Relaxed structures: LiRhO2

Films of LiRhO2 with (11-20) faces were cut to different thicknesses. Each has the bulk's composition, and bare surfaces. The in-plane lattice was held at the bulk's, and all atoms relaxed.

The (11-20) surface of LiRhO2 (R-3m), 4.6 Å film, relaxed in r2SCAN:
12
Lattice="5.0122 0.024 0 -1.8678 4.9235 0 0 0 16.0461" pbc="T T F"
Rh 2.506 0.012 6.587
O 0.938 1.226 6.639
O 2.206 3.722 6.639
Li -0.934 2.462 6.655
Li 0 0 8.023
O 3.275 1.329 8.023
Rh 1.572 2.474 8.023
O -0.131 3.619 8.023
O 0.938 1.226 9.407
Li -0.934 2.462 9.391
O 2.206 3.722 9.407
Rh 2.506 0.012 9.459

The (11-20) surface of LiRhO2 (R-3m), 4.6 Å film, relaxed in PBEsol:
12
Lattice="4.9582 0 0 -1.8713 4.9329 0 0 0 16.0461" pbc="T T F"
Rh 2.479 0 6.586
O 0.941 1.208 6.632
Li -0.936 2.466 6.634
O 2.145 3.724 6.632
Li 0 0 8.023
O 3.233 1.322 8.023
Rh 1.543 2.466 8.023
O -0.146 3.61 8.023
O 0.941 1.208 9.414
Li -0.936 2.466 9.412
O 2.145 3.724 9.414
Rh 2.479 0 9.46

The (11-20) surface of LiRhO2 (R-3m), 6.1 Å film, relaxed in r2SCAN:
16
Lattice="5.0122 0.024 0 -1.8678 4.9235 0 0 0 17.5691" pbc="T T F"
Rh 2.506 0.012 6.503
O 0.884 1.26 6.602
O 2.26 3.688 6.602
Li -0.934 2.462 6.774
Li 0 0 7.717
O 3.162 1.221 7.948
O -0.017 3.727 7.948
Rh 1.572 2.474 7.994
Rh 2.506 0.012 9.575
O 0.916 1.265 9.621
O 2.228 3.683 9.621
Li -0.934 2.462 9.852
Li 0 0 10.795
O 3.194 1.226 10.967
O -0.05 3.721 10.967
Rh 1.572 2.474 11.067

The (11-20) surface of LiRhO2 (R-3m), 6.1 Å film, relaxed in PBEsol:
16
Lattice="4.9582 0 0 -1.8713 4.9329 0 0 0 17.5691" pbc="T T F"
Rh 2.479 0 6.494
O 0.902 1.246 6.61
O 2.185 3.686 6.61
Li -0.936 2.466 6.769
Li 0 0 7.757
O 3.116 1.219 7.983
Rh 1.543 2.466 7.997
O -0.029 3.714 7.983
Rh 2.479 0 9.572
O 0.907 1.248 9.587
O 2.18 3.685 9.587
Li -0.936 2.466 9.812
Li 0 0 10.8
O 3.12 1.22 10.959
O -0.034 3.713 10.959
Rh 1.543 2.466 11.075

The (11-20) surface of LiRhO2 (R-3m), 7.6 Å film, relaxed in r2SCAN:
20
Lattice="5.0122 0.024 0 -1.8678 4.9235 0 0 0 19.0921" pbc="T T F"
Rh 2.506 0.012 6.503
O 0.877 1.234 6.645
O 2.268 3.713 6.645
Li -0.934 2.462 6.768
Li 0 0 7.947
O 3.156 1.216 8.017
Rh 1.572 2.474 7.999
O -0.011 3.731 8.017
Rh 2.506 0.012 9.546
O 0.845 1.237 9.546
Li -0.934 2.462 9.546
O 2.3 3.711 9.546
Li 0 0 11.145
O 3.156 1.216 11.075
Rh 1.572 2.474 11.093
O -0.011 3.731 11.075
Li -0.934 2.462 12.325
O 0.877 1.234 12.447
O 2.268 3.713 12.447
Rh 2.506 0.012 12.589

The (11-20) surface of LiRhO2 (R-3m), 7.6 Å film, relaxed in PBEsol:
20
Lattice="4.9582 0 0 -1.8713 4.9329 0 0 0 19.0921" pbc="T T F"
Rh 2.479 0 6.485
O 0.912 1.214 6.649
O 2.174 3.719 6.649
Li -0.936 2.466 6.77
Li 0 0 7.963
Rh 1.543 2.466 7.999
O 3.134 1.22 8.056
O -0.047 3.713 8.056
Rh 2.479 0 9.546
O 0.857 1.24 9.546
Li -0.936 2.466 9.546
O 2.23 3.692 9.546
O 3.134 1.22 11.036
O -0.047 3.713 11.036
Li 0 0 11.129
Rh 1.543 2.466 11.094
Li -0.936 2.466 12.322
O 0.912 1.214 12.443
O 2.174 3.719 12.443
Rh 2.479 0 12.607

The (11-20) surface of LiRhO2 (R-3m), 9.1 Å film, relaxed in r2SCAN:
24
Lattice="5.0122 0.024 0 -1.8678 4.9235 0 0 0 20.6152" pbc="T T F"
Rh 2.506 0.012 6.492
O 0.874 1.246 6.615
O 2.27 3.702 6.615
Li -0.934 2.462 6.782
Li 0 0 7.818
O 3.15 1.208 7.976
Rh 1.572 2.474 7.985
O -0.006 3.739 7.976
Rh 2.506 0.012 9.539
O 0.87 1.267 9.58
O 2.274 3.681 9.58
Li -0.934 2.462 9.773
Li 0 0 10.842
O 3.208 1.219 11.035
O -0.064 3.728 11.035
Rh 1.572 2.474 11.077
Rh 2.506 0.012 12.631
O 0.928 1.277 12.639
O 2.216 3.67 12.639
Li -0.934 2.462 12.797
Li 0 0 13.833
O 3.204 1.24 14
O -0.059 3.707 14
Rh 1.572 2.474 14.124

The (11-20) surface of LiRhO2 (R-3m), 9.1 Å film, relaxed in PBEsol:
24
Lattice="4.9582 0 0 -1.8713 4.9329 0 0 0 20.6152" pbc="T T F"
Rh 2.479 0 6.483
O 0.9 1.223 6.637
O 2.187 3.71 6.637
Li -0.936 2.466 6.784
Li 0 0 7.879
O 3.125 1.214 8.027
Rh 1.543 2.466 7.989
O -0.038 3.719 8.027
Rh 2.479 0 9.54
O 0.869 1.262 9.571
O 2.218 3.671 9.571
Li -0.936 2.466 9.718
Li 0 0 10.898
O 3.153 1.205 11.045
O -0.067 3.728 11.045
Rh 1.543 2.466 11.075
Rh 2.479 0 12.626
O 0.898 1.253 12.588
O 2.189 3.68 12.588
Li -0.936 2.466 12.736
Li 0 0 13.831
O 3.122 1.244 13.978
O -0.035 3.689 13.978
Rh 1.543 2.466 14.132
